Relaxed structures from a DFT study of F on C's site in C (Fd-3m)

They can include metastable forms, forms that only their symmetry keeps from distorting, and reference structures, such as a clean host or a free molecule. Many lattices were held, and may come from another functional.

A supercell with the defect (63 C and 1 F atoms, charge +2, net moment 1 μB), relaxed in r2SCAN:
64
Lattice="0 0 7.1222 0 -7.1222 0 7.1222 0 0" pbc="T T T"
C 4.008 -6.678 0.446
C 2.234 -4.889 0.442
C 5.787 -4.897 0.445
C 0.446 -3.117 0.446
C 4.008 -3.117 0.447
C 2.243 -1.352 0.449
C 5.78 -1.343 0.442
F 0.576 -6.808 0.575
C 3.118 -5.793 1.33
C 1.33 -4.005 1.329
C 4.882 -3.991 1.348
C 3.129 -2.238 1.341
C 6.684 -2.227 1.33
C 4.896 -0.439 1.329
C 6.511 -5.62 1.504
C 1.451 -0.56 1.45
C 2.243 -6.682 2.242
C 5.78 -6.674 2.233
C 0.443 -4.889 2.233
C 3.999 -4.894 2.229
C 2.228 -3.123 2.227
C 5.785 -3.108 2.229
C 0.45 -1.352 2.242
C 4.014 -1.337 2.227
C 1.331 -5.793 3.117
C 4.88 -5.777 3.134
C 3.115 -4.005 3.114
C 6.668 -3.989 3.134
C 1.342 -2.238 3.128
C 4.896 -2.224 3.114
C 3.129 -0.451 3.128
C 6.684 -0.44 3.117
C 0.446 -6.678 4.007
C 4.008 -6.679 4.007
C 2.23 -4.894 3.998
C 5.786 -4.895 4.015
C 0.447 -3.117 4.007
C 4.007 -3.116 4.006
C 2.228 -1.337 4.013
C 5.785 -1.339 3.998
C 3.135 -5.777 4.879
C 6.685 -5.794 4.896
C 1.349 -3.991 4.881
C 4.898 -4.007 4.898
C 3.115 -2.224 4.895
C 6.668 -2.244 4.879
C 4.882 -0.458 4.881
C 1.33 -0.439 4.895
C 2.234 -6.674 5.779
C 5.787 -6.678 5.787
C 0.446 -4.896 5.787
C 4.016 -4.895 5.785
C 2.23 -3.108 5.784
C 5.786 -3.125 5.785
C 0.443 -1.343 5.779
C 3.999 -1.339 5.784
C 1.505 -5.62 6.51
C 6.511 -0.614 6.51
C 4.897 -5.794 6.684
C 3.135 -3.989 6.667
C 6.685 -4.006 6.684
C 1.331 -2.227 6.683
C 4.88 -2.244 6.667
C 3.118 -0.44 6.683

A supercell with the defect (215 C and 1 F atoms, charge +2, net moment 1 μB), relaxed in r2SCAN:
216
Lattice="0 0 10.6834 0 -10.6834 0 10.6834 0 0" pbc="T T T"
C 4.012 -10.238 0.444
C 7.563 -10.239 0.444
C 5.787 -8.456 0.444
C 9.349 -8.458 0.445
C 2.235 -8.448 0.437
C 0.446 -6.672 0.444
C 4.015 -6.669 0.446
C 7.563 -6.672 0.443
C 2.228 -4.896 0.444
C 5.787 -4.897 0.444
C 9.347 -4.897 0.444
C 0.446 -3.122 0.444
C 4.013 -3.122 0.444
C 7.559 -3.124 0.446
C 5.787 -1.337 0.444
C 9.338 -1.344 0.437
C 2.243 -1.353 0.451
F 0.575 -10.368 0.611
C 3.121 -9.354 1.329
C 6.673 -9.346 1.337
C 1.329 -7.562 1.328
C 4.897 -7.566 1.335
C 3.117 -5.786 1.334
C 6.674 -5.784 1.338
C 10.237 -5.782 1.337
C 1.337 -4.01 1.336
C 4.9 -4.009 1.336
C 8.457 -4.007 1.335
C 3.134 -2.244 1.343
C 6.676 -2.227 1.334
C 10.245 -2.231 1.329
C 4.901 -0.447 1.336
C 8.453 -0.439 1.328
C 8.436 -7.545 1.354
C 10.068 -9.177 1.507
C 1.454 -0.563 1.458
C 2.248 -10.246 2.247
C 5.787 -10.238 2.226
C 9.338 -10.233 2.235
C 4.006 -8.458 2.224
C 7.556 -8.452 2.232
C 0.44 -8.447 2.235
C 2.225 -6.678 2.224
C 5.785 -6.675 2.227
C 9.343 -6.665 2.232
C 0.446 -4.896 2.226
C 4.008 -4.898 2.227
C 7.566 -4.894 2.227
C 2.231 -3.127 2.23
C 5.789 -3.117 2.227
C 9.348 -3.115 2.224
C 0.453 -1.357 2.247
C 4.017 -1.341 2.23
C 7.569 -1.335 2.224
C 1.33 -9.355 3.122
C 4.897 -9.348 3.116
C 8.432 -9.333 3.141
C 3.115 -7.568 3.114
C 6.669 -7.562 3.121
C 10.224 -7.541 3.141
C 1.335 -5.786 3.116
C 4.896 -5.786 3.116
C 8.453 -5.779 3.121
C 3.12 -4.011 3.119
C 6.677 -4.005 3.116
C 10.239 -4.006 3.116
C 1.344 -2.246 3.136
C 4.902 -2.229 3.119
C 8.459 -2.224 3.114
C 3.136 -0.453 3.136
C 6.677 -0.445 3.116
C 10.245 -0.44 3.122
C 0.446 -10.238 4.012
C 4.015 -10.239 4.013
C 7.56 -10.24 4.013
C 2.226 -8.457 4.005
C 5.784 -8.456 4.008
C 9.342 -8.451 4.018
C 0.447 -6.669 4.013
C 4.006 -6.677 4.005
C 7.565 -6.674 4.009
C 2.228 -4.898 4.007
C 5.787 -4.896 4.006
C 9.347 -4.894 4.008
C 0.446 -3.124 4.013
C 4.009 -3.118 4.008
C 7.568 -3.116 4.005
C 2.232 -1.341 4.017
C 5.789 -1.337 4.007
C 9.348 -1.335 4.005
C 3.118 -9.348 4.896
C 6.673 -9.346 4.9
C 10.237 -9.346 4.901
C 1.336 -7.566 4.896
C 4.896 -7.566 4.895
C 8.453 -7.562 4.904
C 3.117 -5.786 4.895
C 6.676 -5.785 4.897
C 10.236 -5.783 4.9
C 1.337 -4.01 4.899
C 4.898 -4.007 4.897
C 8.456 -4.006 4.895
C 3.12 -2.229 4.901
C 6.677 -2.227 4.895
C 10.239 -2.227 4.896
C 1.338 -0.447 4.9
C 4.9 -0.446 4.899
C 8.457 -0.445 4.896
C 2.228 -10.238 5.786
C 5.788 -10.239 5.786
C 9.347 -10.239 5.786
C 0.446 -8.456 5.786
C 4.009 -8.456 5.783
C 7.566 -8.456 5.789
C 2.228 -6.675 5.783
C 5.787 -6.676 5.786
C 9.347 -6.675 5.789
C 0.446 -4.897 5.786
C 4.008 -4.896 5.786
C 7.567 -4.897 5.786
C 2.228 -3.118 5.788
C 5.787 -3.117 5.786
C 9.347 -3.118 5.783
C 0.445 -1.337 5.786
C 4.008 -1.337 5.788
C 7.565 -1.338 5.783
C 1.338 -9.346 6.672
C 4.901 -9.346 6.672
C 8.457 -9.348 6.677
C 3.122 -7.562 6.668
C 6.678 -7.566 6.677
C 10.239 -7.567 6.677
C 1.338 -5.783 6.673
C 4.898 -5.785 6.675
C 8.457 -5.787 6.677
C 3.117 -4.005 6.676
C 6.676 -4.008 6.675
C 10.236 -4.011 6.672
C 1.335 -2.227 6.676
C 4.896 -2.227 6.676
C 8.452 -2.231 6.668
C 3.117 -0.445 6.676
C 6.674 -0.448 6.673
C 10.237 -0.447 6.672
C 0.446 -10.239 7.562
C 4.015 -10.24 7.558
C 7.561 -10.237 7.56
C 2.233 -8.452 7.554
C 5.79 -8.456 7.565
C 9.349 -8.459 7.568
C 0.444 -6.671 7.56
C 4.01 -6.674 7.564
C 7.568 -6.678 7.567
C 2.228 -4.894 7.564
C 5.787 -4.897 7.566
C 9.347 -4.9 7.565
C 0.447 -3.124 7.558
C 4.006 -3.115 7.566
C 7.565 -3.119 7.564
C 2.225 -1.335 7.568
C 5.784 -1.337 7.564
C 9.342 -1.343 7.554
C 3.142 -9.334 8.431
C 1.353 -7.543 8.432
C 10.224 -2.251 8.431
C 8.434 -0.462 8.432
C 10.246 -9.355 8.452
C 6.678 -9.349 8.457
C 4.905 -7.563 8.452
C 8.46 -7.569 8.459
C 3.121 -5.779 8.452
C 6.678 -5.787 8.456
C 10.239 -5.787 8.457
C 1.335 -4.007 8.456
C 4.896 -4.005 8.455
C 8.453 -4.014 8.452
C 3.114 -2.224 8.458
C 6.669 -2.231 8.452
C 1.329 -0.438 8.451
C 4.897 -0.445 8.456
C 2.234 -10.232 9.337
C 5.787 -10.239 9.345
C 9.345 -10.242 9.343
C 0.449 -8.455 9.343
C 4.019 -8.451 9.341
C 7.57 -8.459 9.348
C 2.233 -6.665 9.341
C 5.791 -6.675 9.346
C 9.35 -6.68 9.348
C 0.446 -4.897 9.345
C 4.009 -4.894 9.345
C 7.566 -4.9 9.346
C 2.225 -3.115 9.347
C 5.784 -3.118 9.345
C 9.342 -3.128 9.341
C 0.439 -1.344 9.337
C 4.005 -1.335 9.347
C 7.556 -1.343 9.341
C 1.509 -9.173 10.062
C 10.064 -0.618 10.062
C 8.454 -9.356 10.244
C 4.901 -9.346 10.236
C 6.678 -7.567 10.238
C 10.247 -7.563 10.244
C 3.142 -7.541 10.223
C 1.338 -5.782 10.236
C 4.901 -5.783 10.235
C 8.458 -5.787 10.238
C 3.117 -4.006 10.238
C 6.673 -4.011 10.235
C 10.237 -4.01 10.236
C 8.432 -2.251 10.223
C 1.329 -2.23 10.244
C 4.897 -2.226 10.238
C 3.121 -0.439 10.244
C 6.673 -0.447 10.236

A supercell with the defect (63 C and 1 F atoms, charge +2, net moment 1 μB), relaxed in HSE06 with r2SCAN's correction to the forces for the k-mesh:
64
Lattice="0 0 7.0868 0 -7.0868 0 7.0868 0 0" pbc="T T T"
C 3.989 -6.645 0.44
C 2.224 -4.864 0.439
C 5.758 -4.871 0.438
C 0.445 -3.102 0.44
C 3.989 -3.102 0.442
C 2.234 -1.347 0.444
C 5.751 -1.337 0.439
F 0.584 -6.787 0.577
C 3.102 -5.763 1.323
C 1.323 -3.983 1.322
C 4.857 -3.97 1.34
C 3.112 -2.225 1.333
C 6.65 -2.215 1.323
C 4.87 -0.436 1.322
C 1.435 -0.549 1.433
C 6.476 -5.588 1.496
C 2.234 -6.648 2.229
C 5.751 -6.643 2.22
C 0.443 -4.864 2.22
C 3.98 -4.87 2.215
C 2.218 -3.107 2.213
C 5.757 -3.093 2.215
C 0.448 -1.347 2.229
C 3.994 -1.331 2.213
C 1.325 -5.763 3.101
C 4.855 -5.747 3.116
C 3.099 -3.984 3.097
C 6.634 -3.968 3.116
C 1.334 -2.225 3.111
C 4.871 -2.212 3.097
C 3.112 -0.447 3.111
C 6.65 -0.438 3.101
C 0.445 -6.645 3.984
C 3.989 -6.646 3.984
C 2.219 -4.87 3.976
C 5.758 -4.871 3.992
C 0.446 -3.102 3.984
C 3.988 -3.101 3.983
C 2.218 -1.331 3.989
C 5.757 -1.332 3.976
C 6.65 -5.763 4.87
C 3.118 -5.747 4.854
C 1.341 -3.97 4.856
C 4.873 -3.986 4.872
C 3.099 -2.212 4.869
C 6.634 -2.231 4.854
C 4.857 -0.454 4.856
C 1.323 -0.436 4.869
C 2.225 -6.643 5.746
C 0.443 -1.338 5.746
C 5.759 -6.642 5.753
C 0.443 -4.871 5.753
C 3.997 -4.871 5.753
C 2.219 -3.094 5.752
C 5.758 -3.11 5.753
C 3.981 -1.332 5.752
C 1.495 -5.591 6.476
C 6.478 -0.609 6.476
C 4.871 -5.763 6.649
C 3.118 -3.968 6.632
C 6.65 -3.984 6.649
C 1.325 -2.215 6.648
C 4.855 -2.231 6.632
C 3.102 -0.438 6.648

A supercell with the defect (63 C and 1 F atoms, charge +2, net moment 1 μB), relaxed in PBEsol with r2SCAN's correction to the forces for the k-mesh:
64
Lattice="0 0 7.1099 0 -7.1099 0 7.1099 0 0" pbc="T T T"
C 4.003 -6.668 0.443
F 0.427 -6.65 0.422
C 2.233 -4.884 0.442
C 5.767 -4.877 0.448
C 0.448 -3.113 0.443
C 4.002 -3.112 0.444
C 2.233 -1.344 0.447
C 5.773 -1.344 0.442
C 3.114 -5.784 1.328
C 1.329 -3.999 1.328
C 4.873 -3.984 1.339
C 3.128 -2.238 1.343
C 6.674 -2.224 1.328
C 4.889 -0.439 1.328
C 6.519 -5.629 1.478
C 1.492 -0.602 1.49
C 2.232 -6.669 2.227
C 5.774 -6.666 2.228
C 0.446 -4.884 2.227
C 3.996 -4.888 2.222
C 2.228 -3.121 2.223
C 5.778 -3.106 2.222
C 0.449 -1.342 2.228
C 4.01 -1.338 2.223
C 1.33 -5.782 3.112
C 4.876 -5.768 3.125
C 3.112 -4.001 3.11
C 6.658 -3.986 3.125
C 1.346 -2.238 3.127
C 4.891 -2.222 3.11
C 3.128 -0.456 3.127
C 6.672 -0.44 3.112
C 0.448 -6.668 3.997
C 4.003 -6.668 4
C 2.227 -4.889 3.99
C 5.779 -4.889 4.005
C 0.448 -3.113 4
C 4.003 -3.114 3.998
C 2.228 -1.338 4.006
C 5.779 -1.338 3.99
C 3.127 -5.765 4.874
C 6.673 -5.783 4.886
C 1.347 -3.985 4.875
C 4.891 -4.001 4.889
C 3.113 -2.223 4.891
C 6.655 -2.237 4.874
C 4.875 -0.458 4.875
C 1.33 -0.44 4.886
C 2.232 -6.67 5.769
C 5.774 -6.667 5.769
C 0.447 -4.884 5.769
C 4.01 -4.888 5.773
C 2.228 -3.106 5.774
C 5.778 -3.12 5.773
C 0.45 -1.342 5.769
C 3.996 -1.339 5.774
C 1.486 -5.628 6.513
C 6.518 -0.596 6.514
C 4.888 -5.781 6.672
C 3.128 -3.985 6.657
C 6.671 -3.998 6.672
C 1.331 -2.225 6.673
C 4.875 -2.238 6.657
C 3.114 -0.441 6.673
